Monoclinic Cu2C2N2SeS from first principles

This crystal was built from CuCNS (R3m) by making a 2 + 2 superlattice of S and Se (11-20) planes.

How was it computed?
We optimised the atoms and lattice with plane-wave HSE06 in our DFT code, keeping the symmetry. For comparison we relaxed it with r2SCAN (our DFT code) and the machine-learned potential PET-OMAD-S.

Computing times, on virtual CPUs of a shared AMD EPYC server
Method | k-points | One run
HSE06 (our DFT code) | 5×4×3 | 2.7 min on 4 CPUs
r2SCAN (our DFT code) | 5×4×3 | 2.5 min on 1 CPU
revTPSS (VASP) | 5×4×3 | not given
RS-DDH (our DFT code) | 3×2×2 | 1.9 min on 1 CPU
PET-OMAD-S | n/a | under 1 s on 1 CPU
One run is the wall time to compute the 16-atom cell from scratch, at fixed geometry with those k-points, plus any analysis of its bands, orbitals and charges, which differs between methods. One run of RS-DDH (our DFT code) leaves out the run for its permittivity.

The formation energy's elemental references include diamond-cubic C and the S8 molecule.

Where are the atoms?
{"space_group": "Pc (No. 7)", "abc_angstrom": [5.994, 8.01, 6.919], "angles": [90, 112.55, 90], "sites": [["C", "2a", 0.5526, 0.6329, 0.1796], ["C", "2a", 0.5614, 0.1166, 0.1915], ["N", "2a", 0.3443, 0.6361, 0.105], ["N", "2a", 0.3525, 0.114, 0.126], ["Se", "2a", 0.8808, 0.6285, 0.295], ["S", "2a", 0.8625, 0.1197, 0.2874], ["Cu", "2a", 0.9963, 0.3604, 0.4877], ["Cu", "2a", 0.0034, 0.1121, 0.0124]]}

What is known of its stability?
At 0 K, PBEsol in our DFT code finds no imaginary vibration at the zone centre. In HSE06 it is unstable against its elements.

What does the calculation predict?
Method | Band gap (eV) | Formation energy (eV/atom) | Volume per atom (Å³) | Bulk modulus (GPa)
HSE06 | 3.29 | 0.157 | 19.17 | n/a
r2SCAN | 2.36 | 0.164 | 18.19 | n/a
PET-OMAD-S | n/a | 0.215 | 17.79 | 49

In HSE06 the gap is indirect. rMGGAC in the program VASP has no result, as it failed a test of convergence.